Relaxed structures: PdAg8

Films of PdAg8 were cut with (100) or (110) faces. Each has the bulk's composition, and bare surfaces. Indices refer to the conventional cell of the ordered crystal (I4/mmm). On the cubic axes of the simpler crystal in which Pd and Ag aren't told apart, (100) is of the type {110} and (110) is of the type {100}. The in-plane lattice was held at the bulk's, and all atoms relaxed.

The (100) surface of PdAg8 (I4/mmm), 8.6 Å film, relaxed in r2SCAN:
18
Lattice="8.642 0 0 0 4.0894 0 0 0 20.168" pbc="T T F"
Ag 0 0 6.555
Ag 2.92 0 6.564
Ag 5.722 0 6.564
Ag 1.46 2.045 7.847
Ag 7.182 2.045 7.847
Pd 4.321 2.045 7.934
Ag 0 0 9.37
Ag 2.89 0 9.372
Ag 5.752 0 9.372
Ag 1.431 2.045 10.796
Ag 4.321 2.045 10.798
Ag 7.211 2.045 10.796
Pd 0 0 12.234
Ag 2.861 0 12.321
Ag 5.781 0 12.321
Ag 1.401 2.045 13.604
Ag 4.321 2.045 13.613
Ag 7.241 2.045 13.604

The (100) surface of PdAg8 (I4/mmm), 8.6 Å film, relaxed in PBEsol:
18
Lattice="8.5399 0 0 0 4.0407 0 0 0 20.168" pbc="T T F"
Ag 0 0 6.591
Ag 2.88 0 6.599
Ag 5.66 0 6.599
Ag 1.441 2.02 7.882
Ag 7.099 2.02 7.882
Pd 4.27 2.02 7.953
Ag 0 0 9.378
Ag 2.855 0 9.377
Ag 5.685 0 9.377
Ag 1.415 2.02 10.791
Ag 4.27 2.02 10.79
Ag 7.125 2.02 10.791
Pd 0 0 12.215
Ag 2.829 0 12.286
Ag 5.711 0 12.286
Ag 1.39 2.02 13.569
Ag 4.27 2.02 13.577
Ag 7.15 2.02 13.569

The (110) surface of PdAg8 (I4/mmm), 12.1 Å film, relaxed in r2SCAN:
18
Lattice="6.4438 -0.021 0 -1.285 3.8823 0 0 0 23.08" pbc="T T F"
Ag 0 0 6.512
Ag 3.886 1.286 6.5
Ag 1.273 2.575 6.5
Ag 1.919 0.635 8.485
Pd -0.642 1.941 8.481
Ag 3.24 3.226 8.485
Ag 0 0 10.502
Ag 3.879 1.284 10.511
Ag 1.28 2.577 10.511
Ag 1.922 0.636 12.569
Ag -0.642 1.941 12.578
Ag 3.237 3.225 12.569
Pd 0 0 14.599
Ag 3.882 1.285 14.595
Ag 1.277 2.576 14.595
Ag 1.915 0.634 16.58
Ag -0.642 1.941 16.568
Ag 3.244 3.227 16.58

The (110) surface of PdAg8 (I4/mmm), 12.1 Å film, relaxed in PBEsol:
18
Lattice="6.3676 -0.0206 0 -1.2697 3.8361 0 0 0 23.08" pbc="T T F"
Ag 0 0 6.569
Ag 3.838 1.27 6.557
Ag 1.26 2.545 6.557
Ag 1.898 0.628 8.523
Pd -0.635 1.918 8.518
Ag 3.2 3.187 8.523
Ag 0 0 10.517
Ag 3.832 1.268 10.526
Ag 1.266 2.547 10.526
Ag 1.901 0.629 12.554
Ag -0.635 1.918 12.563
Ag 3.197 3.186 12.554
Pd 0 0 14.562
Ag 3.835 1.269 14.557
Ag 1.263 2.546 14.557
Ag 1.895 0.627 16.523
Ag -0.635 1.918 16.511
Ag 3.203 3.188 16.523
